Computed properties of HfTiSn2O8 (P3m1)

HfTiSn2O8 was derived from GeSi3O8 (P3m1; itself made from SiO2 by substitution) by replacing Ge by Zr, then replacing Si by Ti, then replacing Zr by Hf, then replacing 66.7% of the Ti by Sn in an ordered pattern.

How was it computed?
ABINIT relaxed the cell in PBE, with SPMS norm-conserving pseudopotentials, a 44 Ha cutoff and 0.02 eV Gaussian smearing. That geometry also served for the hybrid HSE06 (VASP). A copy was also relaxed with the machine-learned potential MACE-MPA-0.

Computing times, on virtual CPUs of a shared server
Method | k-points | One run
PBE (ABINIT) | 5×5×3 | 6.3 min on 12 CPUs
r2SCAN (VASP) | 5×5×3 | not given
HSE06 (VASP) | 3×3×2 | not given
MACE-MPA-0 | n/a | under 1 s on 1 CPU
One run is the wall time to compute the 12-atom cell from scratch, at fixed geometry with those k-points, plus any analysis of its bands, orbitals and charges, which differs between methods.

Where are the atoms?
The crystal is trigonal (P3m1). Its primitive cell in extended XYZ format, in Å:
12
Lattice="6.2215 0 0 -3.1108 5.388 0 0 0 10.19" pbc="T T T"
O 1.613 0.931 0.053
O 3.111 3.597 5.061
O 4.671 0.895 5.061
O 4.609 0.931 0.053
O 0 0 7.703
O 3.111 1.796 2.421
O 1.551 0.895 5.061
O 3.111 3.526 0.053
Sn 0 0 9.643
Sn 3.111 1.796 4.366
Ti 3.111 1.796 0.618
Hf 0 0 5.761

What does the calculation predict?
Property | Method and value
Band gap (eV) | PBE gives 3.74, HSE06 gives 5.44
Formation energy (eV/atom) | PBE gives −2.175, MACE-MPA-0 gives −2.381
Volume per atom (Å³) | PBE gives 28.47, MACE-MPA-0 gives 28.79

In PBE the gap is direct; the valence edge is mainly O p; the conduction edge is mainly Sn s, O p and Ti d.

What is known of its stability?
At 0 K, MACE-MPA-0 finds it unstable, with imaginary vibration at the zone centre (down to 98i cm⁻¹).